EuPt2C (P6222)

The starting structure is that of NdPt2B (P6222), with Nd replaced by Eu, and B replaced by C.

Method
VASP relaxed the atoms and the lattice in PBE+U, with PBE PAW potentials (C, Eu, Pt), a 520 eV cutoff, Gaussian smearing of 0.1 eV, U = 6 eV on Eu f and 6×6×4 k-points along the computed cell's own vectors. The spins are collinear and spin–orbit coupling is left out, so no moment has an orbital part. An atom's moment is the part within a sphere round it, so the atoms' moments needn't add up to the cell's. In a test, a search of spin orders like the one below ended with antiparallel spins for three in four known antiferromagnets, and with parallel ones for seven in eight ferromagnets.

Computing times, on virtual CPUs of a shared Intel Xeon server
Method | k-points | Work | Runs | Total CPU time
PBE+U (VASP) | 6×6×4 | 1 cell of 12 atoms, relaxed | 7 | 36 h
A total includes any relaxation, mostly from another method's geometry, and further runs for band edges, spin states, other properties or references, whose cells and meshes can differ.

The PBE+U formation energy is against the pure elements, each relaxed by the same method, and has no fitted corrections. In a test on known compounds, such values lay typically 0.05 eV per atom from measured enthalpies, and over 0.18 in one case of ten. It doesn't show whether the crystal is stable against other compounds.

Structure
The crystal is hexagonal, P6222 (No. 180), with a = 5.490 Å, c = 7.879 Å. These and the sites are of the conventional cell, and the computed one has 12 atoms.

Element | Site | Position | Spin moment in PBE+U (μB)
C | 3d | 0, 1/2, 0.1667 | −0.01
Eu | 3c | 1/2, 0, 0 | 6.70
Pt | 6i | 0.1625, 0.3250, 0 | −0.02

Results
Property | Method and value
Net spin moment of the 12-atom cell | PBE+U gives 20.99 μB
Formation energy | PBE+U gives −0.299 eV/atom
Volume | PBE+U gives 17.14 Å³ per atom

In PBE+U the state given has parallel spins, and no gap or one of under 0.1 eV. Its spins started with sizes of 7 μB on Eu. The crystal was first relaxed from a start with parallel spins, and two other patterns of signs were then tried at that geometry. The first state is the one given. The nearest other had antiparallel spins that cancel, and lay 3 meV per atom of Eu above it. So small a difference leaves the true order open. The relaxation kept the symmetry of the atoms and their starting spins. Any distortions of under 0.02 Å were then averaged out.